Computed properties of Pb2Ge3 (C2/m)

This crystal was derived from Sn2Ge3 (C2/m; itself made from Ge by substitution) by replacing Sn by Pb.

The geometry is from r2SCAN (our DFT code, 500 eV cutoff) under symmetry constraints. Values from PBEsol (our DFT code) follow a separate relaxation.

Computing times, on virtual CPUs of a shared AMD EPYC server
Method | k-points | One run
r2SCAN (our DFT code) | 7×7×7 | 2 min on 2 CPUs
PBEsol (our DFT code) | 7×7×7 | 2.3 min on 1 CPU
revTPSS (VASP) | 7×7×7 | not given
HSE06 (our DFT code) | 7×7×7 | 1.8 min on 16 CPUs
One run is the wall time to compute the 10-atom cell from scratch, at fixed geometry with those k-points, plus any analysis of its bands, orbitals and charges, which differs between methods.

For the thermal conductivity, force constants were fitted to randomly displaced supercells, with k-meshes of their own, for the phonons' Boltzmann equation with three-phonon, four-phonon and isotope scattering. The crystal is perfect, ordered and at its 0 K volume, and conduction and scattering by electrons are left out. With r2SCAN or PBEsol, half of about 90 measured crystals came within a fifth and nine in ten within a factor of 2, not counting the softest and most anharmonic, for which no value is given. Where a gap was too narrow for Born charges, long-range dipole forces are left out, which in tests changed a value by up to about 10%. A random alloy can conduct several times less than an ordered one, and tens of times less if its masses differ widely. A learned potential lacks long-range dipole forces, and is typically 10 to 25% from DFT.

{"space_group": "C2/m (No. 12)", "abc_angstrom": [14.352, 4.381, 10.753], "angles": [90, 118.28, 90], "sites": [["Ge", "4i", 0.0149, 0, 0.8956], ["Ge", "4i", 0.2054, 0, 0.7118], ["Ge", "4i", 0.7971, 0, 0.0602], ["Pb", "4i", 0.5945, 0, 0.2579], ["Pb", "4i", 0.3852, 0, 0.452]]}

Formation energy (eV/atom): r2SCAN gives 0.182, PBEsol gives 0.224
Volume per atom (Å³): r2SCAN gives 29.77, PBEsol gives 29.52
Mean lattice thermal conductivity at 300 K (W/(m K)): r2SCAN gives 3.9, PBEsol gives 2.2
Bulk modulus (GPa): PBEsol gives 45

It has no band gap in r2SCAN, and the states at the Fermi level are mainly Ge p and Pb p. It has none in HSE06 either. With a new fit of force constants to other supercells, with denser k-meshes, and a denser mesh of phonons, r2SCAN gives a mean lattice thermal conductivity at 300 K of 4.3 W/(m K).

At 0 K, r2SCAN finds no imaginary vibration at the zone centre. In r2SCAN it is unstable against its elements.